Relaxed structures: Na2CdSnS4

Films of Na2CdSnS4 with (001) faces were cut to different thicknesses. Each has the bulk's composition, and bare surfaces. The in-plane lattice was held at the bulk's, and all atoms relaxed.

The (001) surface of Na2CdSnS4 (I-42m), 6.6 Å film, relaxed in PBEsol (VASP):
16
Lattice="7.272 0 0 0 7.272 0 0 0 19.326" pbc="T T F"
S 2.092 2.092 6.316
S 5.18 5.18 6.316
Sn 3.636 3.636 7.159
Na 3.636 0 7.493
Na 0 3.636 7.493
S 5.046 2.226 8.789
S 2.226 5.046 8.789
Cd 0 0 9.029
Cd 3.636 3.636 10.297
S 1.41 1.41 10.537
S 5.862 5.862 10.537
Na 3.636 0 11.833
Na 0 3.636 11.833
Sn 0 0 12.167
S 5.728 1.544 13.01
S 1.544 5.728 13.01

The (001) surface of Na2CdSnS4 (I-42m), 9.9 Å film, relaxed in PBEsol (VASP):
24
Lattice="7.272 0 0 0 7.272 0 0 0 22.6114" pbc="T T F"
S 2.187 2.187 6.629
S 5.085 5.085 6.629
Na 3.636 0 7.854
Na 0 3.636 7.854
Sn 3.636 3.636 7.863
Cd 0 0 8.181
S 4.968 2.303 9.465
S 2.303 4.968 9.465
S 1.338 1.338 9.811
S 5.934 5.934 9.811
Sn 0 0 11.306
Na 3.636 0 11.306
Na 0 3.636 11.306
Cd 3.636 3.636 11.306
S 5.934 1.338 12.801
S 1.338 5.934 12.801
S 2.303 2.303 13.147
S 4.968 4.968 13.147
Cd 0 0 14.43
Sn 3.636 3.636 14.748
Na 3.636 0 14.757
Na 0 3.636 14.757
S 5.085 2.187 15.983
S 2.187 5.085 15.983

The (001) surface of Na2CdSnS4 (I-42m), 13.1 Å film, relaxed in PBEsol (VASP):
32
Lattice="7.272 0 0 0 7.272 0 0 0 25.8967" pbc="T T F"
S 2.137 2.137 6.578
S 5.135 5.135 6.578
Na 3.636 0 7.716
Na 0 3.636 7.716
Sn 3.636 3.636 7.682
Cd 0 0 8.34
S 5.004 2.268 9.236
S 2.268 5.004 9.236
S 1.311 1.311 9.994
S 5.961 5.961 9.994
Cd 3.636 3.636 10.99
Na 3.636 0 11.246
Na 0 3.636 11.246
Sn 0 0 11.577
S 2.318 2.318 12.81
S 4.954 4.954 12.81
S 5.954 1.318 13.087
S 1.318 5.954 13.087
Sn 3.636 3.636 14.32
Na 3.636 0 14.651
Na 0 3.636 14.651
Cd 0 0 14.907
S 4.947 2.325 15.903
S 2.325 4.947 15.903
S 1.368 1.368 16.661
S 5.904 5.904 16.661
Cd 3.636 3.636 17.556
Sn 0 0 18.215
Na 3.636 0 18.181
Na 0 3.636 18.181
S 5.773 1.499 19.319
S 1.499 5.773 19.319

The (001) surface of Na2CdSnS4 (I-42m), 16.4 Å film, relaxed in PBEsol (VASP):
40
Lattice="7.272 0 0 0 7.272 0 0 0 29.182" pbc="T T F"
S 2.153 2.153 6.6
S 5.119 5.119 6.6
Na 3.636 0 7.745
Na 0 3.636 7.745
Sn 3.636 3.636 7.755
Cd 0 0 8.314
S 4.988 2.284 9.322
S 2.284 4.988 9.322
S 1.329 1.329 9.956
S 5.943 5.943 9.956
Cd 3.636 3.636 11.142
Na 3.636 0 11.228
Na 0 3.636 11.228
Sn 0 0 11.483
S 5.904 1.368 12.906
S 1.368 5.904 12.906
S 2.342 2.342 12.998
S 4.93 4.93 12.998
Cd 0 0 14.591
Na 3.636 0 14.591
Na 0 3.636 14.591
Sn 3.636 3.636 14.591
S 4.93 2.342 16.184
S 2.342 4.93 16.184
S 1.368 1.368 16.276
S 5.904 5.904 16.276
Sn 0 0 17.699
Na 3.636 0 17.954
Na 0 3.636 17.954
Cd 3.636 3.636 18.04
S 5.943 1.329 19.226
S 1.329 5.943 19.226
S 2.284 2.284 19.86
S 4.988 4.988 19.86
Cd 0 0 20.868
Na 3.636 0 21.437
Na 0 3.636 21.437
Sn 3.636 3.636 21.427
S 5.119 2.153 22.582
S 2.153 5.119 22.582
